Relaxed structures: Ru2Co2Cu

In Ru2Co2Cu, every Cu atom was replaced by Ni or Ag. Each began in the structure of Ru2Co2Cu, and the atoms and the lattice relaxed within its symmetry.

Ru2Co2Cu (I4mm), spin-polarized, relaxed in r2SCAN (doubtful):
{"group": "I4mm", "cell": {"a": 2.608, "c": 17.907}, "sites": [["Co", "2a", 0, 0, 0.2005], ["Co", "2a", 0, 0, 0.9992], ["Cu", "2a", 0, 0, 0.797], ["Ru", "2a", 0, 0, 0.4029], ["Ru", "2a", 0, 0, 0.6004]]}

Ru2Co2Ni (I4mm), spin-polarized, relaxed in r2SCAN (doubtful):
{"group": "I4mm", "cell": {"a": 2.586, "c": 17.891}, "sites": [["Co", "2a", 0, 0, 0.2034], ["Co", "2a", 0, 0, 0.9994], ["Ni", "2a", 0, 0, 0.797], ["Ru", "2a", 0, 0, 0.4002], ["Ru", "2a", 0, 0, 0.6]]}

Ru2Co2Ag (I4mm), spin-polarized, relaxed in r2SCAN (doubtful):
{"group": "I4mm", "cell": {"a": 2.667, "c": 18.737}, "sites": [["Ag", "2a", 0, 0, 0.797], ["Co", "2a", 0, 0, 0.0024], ["Co", "2a", 0, 0, 0.1889], ["Ru", "2a", 0, 0, 0.4146], ["Ru", "2a", 0, 0, 0.5971]]}

Ru2Co2Ag (I4mm), held on the lattice of Ru2Co2Cu, spin-polarized, relaxed in PBEsol:
{"group": "I4mm", "cell": {"a": 2.562, "c": 17.847}, "sites": [["Ag", "2a", 0, 0, 0.7953], ["Co", "2a", 0, 0, 0.0019], ["Co", "2a", 0, 0, 0.1902], ["Ru", "2a", 0, 0, 0.4109], ["Ru", "2a", 0, 0, 0.6017]]}

Ru2Co2Ag (I4mm), held on the lattice of Ru2Co2Cu, spin-polarized, relaxed in r2SCAN (doubtful):
{"group": "I4mm", "cell": {"a": 2.608, "c": 17.906}, "sites": [["Ag", "2a", 0, 0, 0.7959], ["Co", "2a", 0, 0, 0.0021], ["Co", "2a", 0, 0, 0.1905], ["Ru", "2a", 0, 0, 0.4123], ["Ru", "2a", 0, 0, 0.5991]]}

Ru2Co2Ag (I4mm), held on the lattice of Ru2Co2Cu, spin-polarized, relaxed in HSE06 (doubtful):
{"group": "I4mm", "cell": {"a": 2.763, "c": 17.2}, "sites": [["Ag", "2a", 0, 0, 0.7944], ["Co", "2a", 0, 0, 0.0048], ["Co", "2a", 0, 0, 0.1889], ["Ru", "2a", 0, 0, 0.4126], ["Ru", "2a", 0, 0, 0.5993]]}
